Relaxed structures: CuPbAsS3

One point defect at a time was put into CuPbAsS3: As-on-S antisite (site 4 of 4); As vacancy (site 2 of 2); H interstitial. The perfect cell has 24 atoms. Its lattice was held, and the atoms relaxed.

CuPbAsS3 (Pmn21), relaxed in r2SCAN:
{"group": "Pmn2_1", "cell": {"a": 7.613, "b": 8.148, "c": 8.953}, "sites": [["As", "2a", 0, 0.5672, 0.8845], ["As", "2a", 0, 0.9998, 0.4699], ["Cu", "4b", 0.2391, 0.2261, 0.7335], ["Pb", "2a", 0, 0.0487, 0.0025], ["Pb", "2a", 0, 0.4189, 0.311], ["S", "2a", 0, 0.2473, 0.5859], ["S", "2a", 0, 0.7178, 0.1029], ["S", "4b", 0.2248, 0.0467, 0.307], ["S", "4b", 0.2279, 0.3954, 0.9404]]}

CuPbAsS3 (Pmn21), relaxed in PBEsol:
{"group": "Pmn2_1", "cell": {"a": 7.586, "b": 7.966, "c": 8.695}, "sites": [["As", "2a", 0, 0.0029, 0.4677], ["As", "2a", 0, 0.5652, 0.8828], ["Cu", "4b", 0.2407, 0.2217, 0.7359], ["Pb", "2a", 0, 0.0596, 0.998], ["Pb", "2a", 0, 0.4192, 0.3038], ["S", "2a", 0, 0.2538, 0.5908], ["S", "2a", 0, 0.7212, 0.1063], ["S", "4b", 0.2255, 0.0587, 0.3004], ["S", "4b", 0.2299, 0.3923, 0.9483]]}

A neutral As-on-S antisite (site 4 of 4) in CuPbAsS3 (Pmn21), 24-atom cell, spin-polarized, relaxed in r2SCAN:
24
Lattice="7.6131 0 0 0 8.1484 0 0 0 8.9527" pbc="T T T"
Pb 7.609 0.451 0.058
S 3.817 6.186 0.766
S 0.011 5.84 0.931
Cu 1.997 6.316 2.089
Cu 5.648 6.333 2.064
Pb 0.031 3.418 2.703
S 1.706 0.371 2.784
S 5.901 0.38 2.794
As 3.817 3.529 3.404
S 2.078 4.91 3.924
S 5.544 4.921 3.906
As 0.001 0.011 4.248
Pb 3.835 7.665 4.533
S 0.004 2.062 5.251
S 3.852 2.283 5.356
Cu 1.898 1.81 6.446
Cu 5.808 1.882 6.589
S 2.074 7.775 7.238
S 5.515 7.805 7.198
Pb 3.744 4.701 7.303
As 7.525 4.614 7.912
As 1.724 3.101 8.526
S 5.79 3.225 8.458
As 3.816 0.043 8.655

A neutral As-on-S antisite (site 4 of 4) in CuPbAsS3 (Pmn21), 24-atom cell, spin-polarized, relaxed in PBEsol:
24
Lattice="7.586 0 0 0 7.9662 0 0 0 8.6949" pbc="T T T"
S 3.796 6.02 0.778
S 7.568 5.758 0.926
Cu 1.953 6.191 2.029
Cu 5.619 6.235 2.037
Pb 0.058 3.323 2.551
S 1.7 0.44 2.653
S 5.881 0.469 2.672
As 3.804 3.461 3.281
S 2.055 4.818 3.87
S 5.535 4.829 3.855
As 0.002 0.034 4.126
Pb 3.814 7.4 4.367
S 0.03 2.071 5.152
S 3.83 2.192 5.224
Cu 1.899 1.769 6.347
Cu 5.779 1.82 6.394
S 2.042 7.466 6.935
S 5.483 7.543 6.918
Pb 3.732 4.581 7.046
As 7.545 4.493 7.678
As 3.761 0.037 8.345
S 5.785 3.128 8.271
As 1.776 3.031 8.431
Pb 0.001 0.521 8.684

A neutral As vacancy (site 2 of 2) in CuPbAsS3 (Pmn21), 24-atom cell, spin-polarized, relaxed in r2SCAN:
23
Lattice="7.6131 0 0 0 8.1484 0 0 0 8.9527" pbc="T T T"
S 3.807 6.252 0.837
S 0 5.957 1.039
Cu 1.934 6.384 2.096
Cu 5.679 6.384 2.096
Pb 0 3.502 2.232
S 1.725 0.423 2.825
S 5.888 0.423 2.825
As 3.807 3.474 3.368
S 2.067 4.842 3.833
S 5.547 4.842 3.833
As 0 0.033 4.256
Pb 3.807 7.634 4.615
S 0 2.062 5.267
S 3.807 2.257 5.377
Cu 1.806 1.943 6.609
Cu 5.807 1.943 6.609
S 2.086 7.737 7.176
S 5.528 7.737 7.176
Pb 3.807 4.519 7.515
S 1.808 3.031 8.547
S 5.805 3.031 8.547
As 3.807 0.069 8.588
Pb 0 0.55 8.918

A neutral As vacancy (site 2 of 2) in CuPbAsS3 (Pmn21), 24-atom cell, spin-polarized, relaxed in PBEsol (doubtful):
23
Lattice="7.586 0 0 0 7.9662 0 0 0 8.6949" pbc="T T T"
S 3.793 6.137 0.869
S 0 5.815 0.989
Cu 1.906 6.276 2.035
Cu 5.68 6.276 2.035
Pb 0 3.364 2.163
S 1.716 0.498 2.712
S 5.87 0.498 2.712
As 3.793 3.402 3.228
S 2.046 4.75 3.762
S 5.54 4.75 3.762
As 0 0.059 4.149
Pb 3.793 7.331 4.434
S 0 2.092 5.158
S 3.793 2.163 5.215
Cu 1.835 1.888 6.424
Cu 5.751 1.888 6.424
S 2.078 7.503 6.908
S 5.508 7.503 6.908
Pb 3.793 4.424 7.279
As 3.793 0.12 8.303
S 1.843 2.929 8.387
S 5.743 2.929 8.387
Pb 0 0.532 8.652

A neutral H interstitial in CuPbAsS3 (Pmn21), 24-atom cell, spin-polarized, relaxed in r2SCAN:
25
Lattice="7.6131 0 0 0 8.1484 0 0 0 8.9527" pbc="T T T"
Pb 7.58 0.44 0.014
H 4.579 2.322 0.26
S 3.765 6.097 0.775
S 0.028 5.879 0.893
Cu 1.963 6.345 2.118
Cu 5.601 6.325 2.069
S 5.886 0.387 2.74
S 1.686 0.42 2.785
Pb 7.604 3.424 2.779
As 3.788 3.542 3.426
S 5.535 4.942 3.907
S 2.059 4.94 3.952
As 7.579 0.035 4.233
Pb 3.784 7.745 4.512
S 7.533 2.055 5.289
S 3.768 2.304 5.372
Cu 5.704 1.779 6.595
Cu 1.786 1.896 6.559
S 5.501 7.685 7.22
S 2.07 7.821 7.18
Pb 3.83 4.674 7.285
As 0.356 4.886 7.84
S 1.742 3.229 8.443
S 5.586 2.995 8.604
As 3.776 8.087 8.657

A neutral H interstitial in CuPbAsS3 (Pmn21), 24-atom cell, spin-polarized, relaxed in PBEsol:
25
Lattice="7.586 0 0 0 7.9662 0 0 0 8.6949" pbc="T T T"
H 4.583 2.251 0.331
S 3.75 5.935 0.789
S 0.03 5.752 0.89
Cu 5.604 6.219 2.009
Cu 1.944 6.244 2.077
S 5.866 0.462 2.622
Pb 7.566 3.344 2.617
S 1.679 0.505 2.653
As 3.767 3.472 3.301
S 5.52 4.854 3.841
S 2.031 4.845 3.893
As 7.561 0.069 4.118
Pb 3.772 7.479 4.342
S 7.514 2.081 5.184
S 3.761 2.223 5.242
Cu 5.686 1.726 6.425
Cu 1.805 1.828 6.386
S 5.473 7.435 6.938
S 2.035 7.549 6.902
Pb 3.754 4.58 7.017
As 0.391 4.722 7.6
S 1.75 3.074 8.314
S 5.59 2.948 8.393
As 3.749 7.908 8.365
Pb 7.54 0.51 8.68
